Computed properties of Bi2Sb6Te9S3 (Pm)

This crystal was modelled from BiSb3S6 (P21/m) by replacing 75% of the S by Te in an ordered pattern.

Structure relaxed by PBEsol in the program VASP. Also run on that structure: the hybrid HSE06 (PySCF). Relaxed separately: the machine-learned potential MACE-MPA-0.

Computing times, on virtual CPUs of a shared Intel Xeon server
Method | k-points | One run
PBEsol (VASP) | 2×5×2 | not given
r2SCAN (VASP) | 2×5×2 | not given
MS0 (VASP) | 2×5×2 | not given
CAM-B3LYP (VASP) | 1×3×1 | not given
HSE06 (PySCF) | 1×3×1 | 39 min on 1 CPU
MACE-MPA-0 | n/a | under 1 s on 1 CPU
One run is the wall time to compute the 20-atom cell from scratch, at fixed geometry with those k-points, plus any analysis of its bands, orbitals and charges, which differs between methods.

The HSE06 k-mesh misses a band edge, which was reached by a step of 0.43 eV along the PBEsol bands. Spin-orbit coupling is left out of the properties listed below, though the crystal holds Bi, Sb and Te. The formation energy's elemental references include the S8 molecule.

The crystal is monoclinic (Pm). Its primitive cell in extended XYZ format, in Å:
20
Lattice="12.0078 0 -0.4391 0 4.1891 0 -3.429 0 12.6682" pbc="T T T"
Te -0.211 3.142 5.753
Te 8.916 1.047 6.362
Te 0.028 3.142 10.091
Te 8.243 1.047 2.553
Te 5.768 3.142 4.744
Te 2.921 1.047 7.344
Te 4.362 3.142 11.54
Te 2.39 1.047 2.923
Te -2.886 1.047 11.306
S 4.702 1.047 0.43
S 6.342 3.142 8.705
S 11.381 3.142 1.158
Sb 2.805 3.142 5.261
Sb 5.929 1.047 6.874
Sb 6.419 3.142 1.421
Sb 1.934 1.047 10.715
Sb 8.78 3.142 8.378
Sb -0.374 1.047 3.735
Bi 1.901 3.142 0.327
Bi 9.866 1.047 0.003

Property | PBEsol | HSE06 | MACE-MPA-0
Band gap (eV) | 0.34 | 0.78 | n/a
Formation energy (eV/atom) | −0.136 | n/a | −0.172
Volume per atom (Å³) | 31.55 | n/a | 35.91
Harmonic-mean electron mass (m_e) | 0.193 | n/a | n/a

In PBEsol the gap is indirect; the valence edge is mainly Te p. CAM-B3LYP typically makes a semiconductor's gap 2.5 eV too wide. The hybrid CAM-B3LYP in the program VASP disagrees on the band gap, giving 3.10 eV.